Relaxed structures: Ta5Pd

In Ta5Pd, every Ta atom was replaced by V, Nb or Mo. Each began in the structure of Ta5Pd, and the atoms and the lattice relaxed within its symmetry.

Nb5Pd (P4/mmm), relaxed in PBEsol (GPAW):
{"group": "P4/mmm", "cell": {"a": 3.284, "c": 9.486}, "sites": [["Nb", "1a", 0, 0, 0], ["Nb", "2g", 0, 0, 0.3333], ["Nb", "2h", 0.5, 0.5, 0.1717], ["Pd", "1d", 0.5, 0.5, 0.5]]}

Mo5Pd (P4/mmm), unstable to distortion according to a learned potential, relaxed in r2SCAN (VASP):
{"group": "P4/mmm", "cell": {"a": 3.189, "c": 9.243}, "sites": [["Mo", "1a", 0, 0, 0], ["Mo", "2g", 0, 0, 0.3272], ["Mo", "2h", 0.5, 0.5, 0.1704], ["Pd", "1d", 0.5, 0.5, 0.5]]}

Mo5Pd (P4/mmm), unstable to distortion according to a learned potential, relaxed in PBEsol (GPAW):
{"group": "P4/mmm", "cell": {"a": 3.182, "c": 9.049}, "sites": [["Mo", "1a", 0, 0, 0], ["Mo", "2g", 0, 0, 0.3299], ["Mo", "2h", 0.5, 0.5, 0.1718], ["Pd", "1d", 0.5, 0.5, 0.5]]}

Mo5Pd (P4/mmm), held on the lattice of Ta5Pd, relaxed in r2SCAN (VASP):
{"group": "P4/mmm", "cell": {"a": 3.301, "c": 9.67}, "sites": [["Mo", "1a", 0, 0, 0], ["Mo", "2g", 0, 0, 0.3196], ["Mo", "2h", 0.5, 0.5, 0.1685], ["Pd", "1d", 0.5, 0.5, 0.5]]}

Mo5Pd (P4/mmm), held on the lattice of Ta5Pd, relaxed in PBEsol (GPAW):
{"group": "P4/mmm", "cell": {"a": 3.284, "c": 9.571}, "sites": [["Mo", "1a", 0, 0, 0], ["Mo", "2g", 0, 0, 0.3211], ["Mo", "2h", 0.5, 0.5, 0.1688], ["Pd", "1d", 0.5, 0.5, 0.5]]}
